Relaxed structures: NiCuIn

In NiCuIn, every Cu atom was replaced by Ag or Au. Each began in the structure of NiCuIn, and the atoms and the lattice relaxed within its symmetry.

NiCuIn (P3m1), unstable to distortion according to a learned potential, relaxed in r2SCAN (VASP):
{"group": "P3m1", "cell": {"a": 4.293, "c": 10.662}, "sites": [["Cu", "1a", 0, 0, 0.2406], ["Cu", "1a", 0, 0, 0.5011], ["Cu", "1b", "1/3", "2/3", 0.42], ["Cu", "1c", "2/3", "1/3", 0.5846], ["In", "1b", "1/3", "2/3", 0.1407], ["In", "1b", "1/3", "2/3", 0.6631], ["In", "1c", "2/3", "1/3", 0.341], ["In", "1c", "2/3", "1/3", 0.8551], ["Ni", "1a", 0, 0, 0.7568], ["Ni", "1a", 0, 0, 0.9978], ["Ni", "1b", "1/3", "2/3", 0.9051], ["Ni", "1c", "2/3", "1/3", 0.0941]]}

NiCuIn (P3m1), unstable to distortion according to a learned potential, relaxed in revPBE (SIESTA):
{"group": "P3m1", "cell": {"a": 4.389, "c": 10.937}, "sites": [["Cu", "1a", 0, 0, 0.241], ["Cu", "1a", 0, 0, 0.5019], ["Cu", "1b", "1/3", "2/3", 0.4208], ["Cu", "1c", "2/3", "1/3", 0.5839], ["In", "1b", "1/3", "2/3", 0.1396], ["In", "1b", "1/3", "2/3", 0.6639], ["In", "1c", "2/3", "1/3", 0.3403], ["In", "1c", "2/3", "1/3", 0.8553], ["Ni", "1a", 0, 0, 0.7573], ["Ni", "1a", 0, 0, 0.9974], ["Ni", "1b", "1/3", "2/3", 0.9047], ["Ni", "1c", "2/3", "1/3", 0.0939]]}

NiAgIn (P3m1), unstable to distortion according to a learned potential, relaxed in r2SCAN (VASP):
{"group": "P3m1", "cell": {"a": 4.447, "c": 11.479}, "sites": [["Ag", "1a", 0, 0, 0.2254], ["Ag", "1a", 0, 0, 0.5089], ["Ag", "1b", "1/3", "2/3", 0.4198], ["Ag", "1c", "2/3", "1/3", 0.5976], ["In", "1b", "1/3", "2/3", 0.1095], ["In", "1b", "1/3", "2/3", 0.6786], ["In", "1c", "2/3", "1/3", 0.3306], ["In", "1c", "2/3", "1/3", 0.8739], ["Ni", "1a", 0, 0, 0.7715], ["Ni", "1a", 0, 0, 0.9887], ["Ni", "1b", "1/3", "2/3", 0.8928], ["Ni", "1c", "2/3", "1/3", 0.1028]]}

NiAgIn (P3m1), unstable to distortion according to a learned potential, relaxed in revPBE (SIESTA):
{"group": "P3m1", "cell": {"a": 4.551, "c": 11.663}, "sites": [["Ag", "1a", 0, 0, 0.2276], ["Ag", "1a", 0, 0, 0.5083], ["Ag", "1b", "1/3", "2/3", 0.4187], ["Ag", "1c", "2/3", "1/3", 0.5962], ["In", "1b", "1/3", "2/3", 0.1127], ["In", "1b", "1/3", "2/3", 0.6774], ["In", "1c", "2/3", "1/3", 0.3314], ["In", "1c", "2/3", "1/3", 0.8723], ["Ni", "1a", 0, 0, 0.7708], ["Ni", "1a", 0, 0, 0.9893], ["Ni", "1b", "1/3", "2/3", 0.894], ["Ni", "1c", "2/3", "1/3", 0.1013]]}

NiAuIn (P3m1), unstable to distortion according to a learned potential, relaxed in r2SCAN (VASP):
{"group": "P3m1", "cell": {"a": 4.374, "c": 12.203}, "sites": [["Au", "1a", 0, 0, 0.205], ["Au", "1a", 0, 0, 0.5144], ["Au", "1b", "1/3", "2/3", 0.4169], ["Au", "1c", "2/3", "1/3", 0.6109], ["In", "1b", "1/3", "2/3", 0.0953], ["In", "1b", "1/3", "2/3", 0.6876], ["In", "1c", "2/3", "1/3", 0.323], ["In", "1c", "2/3", "1/3", 0.8836], ["Ni", "1a", 0, 0, 0.7824], ["Ni", "1a", 0, 0, 0.9857], ["Ni", "1b", "1/3", "2/3", 0.8902], ["Ni", "1c", "2/3", "1/3", 0.1051]]}

NiAuIn (P3m1), unstable to distortion according to a learned potential, relaxed in revPBE (SIESTA):
{"group": "P3m1", "cell": {"a": 4.545, "c": 11.752}, "sites": [["Au", "1a", 0, 0, 0.2177], ["Au", "1a", 0, 0, 0.5122], ["Au", "1b", "1/3", "2/3", 0.4147], ["Au", "1c", "2/3", "1/3", 0.6084], ["In", "1b", "1/3", "2/3", 0.1107], ["In", "1b", "1/3", "2/3", 0.6776], ["In", "1c", "2/3", "1/3", 0.3321], ["In", "1c", "2/3", "1/3", 0.8747], ["Ni", "1a", 0, 0, 0.7697], ["Ni", "1a", 0, 0, 0.9864], ["Ni", "1b", "1/3", "2/3", 0.8934], ["Ni", "1c", "2/3", "1/3", 0.1024]]}

NiAgIn (P3m1), held on the lattice of NiCuIn, relaxed in PBEsol (GPAW):
{"group": "P3m1", "cell": {"a": 4.269, "c": 10.595}, "sites": [["Ag", "1a", 0, 0, 0.2342], ["Ag", "1a", 0, 0, 0.5063], ["Ag", "1b", "1/3", "2/3", 0.4123], ["Ag", "1c", "2/3", "1/3", 0.5976], ["In", "1b", "1/3", "2/3", 0.127], ["In", "1b", "1/3", "2/3", 0.6757], ["In", "1c", "2/3", "1/3", 0.3328], ["In", "1c", "2/3", "1/3", 0.8625], ["Ni", "1a", 0, 0, 0.7644], ["Ni", "1a", 0, 0, 0.991], ["Ni", "1b", "1/3", "2/3", 0.9023], ["Ni", "1c", "2/3", "1/3", 0.0938]]}

NiAgIn (P3m1), held on the lattice of NiCuIn, relaxed in r2SCAN (VASP):
{"group": "P3m1", "cell": {"a": 4.292, "c": 10.662}, "sites": [["Ag", "1a", 0, 0, 0.2336], ["Ag", "1a", 0, 0, 0.5066], ["Ag", "1b", "1/3", "2/3", 0.4133], ["Ag", "1c", "2/3", "1/3", 0.5967], ["In", "1b", "1/3", "2/3", 0.1266], ["In", "1b", "1/3", "2/3", 0.6772], ["In", "1c", "2/3", "1/3", 0.3316], ["In", "1c", "2/3", "1/3", 0.8625], ["Ni", "1a", 0, 0, 0.7651], ["Ni", "1a", 0, 0, 0.9907], ["Ni", "1b", "1/3", "2/3", 0.903], ["Ni", "1c", "2/3", "1/3", 0.093]]}

NiAgIn (P3m1), held on the lattice of NiCuIn, relaxed in revPBE (SIESTA):
{"group": "P3m1", "cell": {"a": 4.389, "c": 10.938}, "sites": [["Ag", "1a", 0, 0, 0.2343], ["Ag", "1a", 0, 0, 0.5071], ["Ag", "1b", "1/3", "2/3", 0.4142], ["Ag", "1c", "2/3", "1/3", 0.5952], ["In", "1b", "1/3", "2/3", 0.127], ["In", "1b", "1/3", "2/3", 0.6769], ["In", "1c", "2/3", "1/3", 0.3316], ["In", "1c", "2/3", "1/3", 0.8617], ["Ni", "1a", 0, 0, 0.7654], ["Ni", "1a", 0, 0, 0.9912], ["Ni", "1b", "1/3", "2/3", 0.9029], ["Ni", "1c", "2/3", "1/3", 0.0924]]}
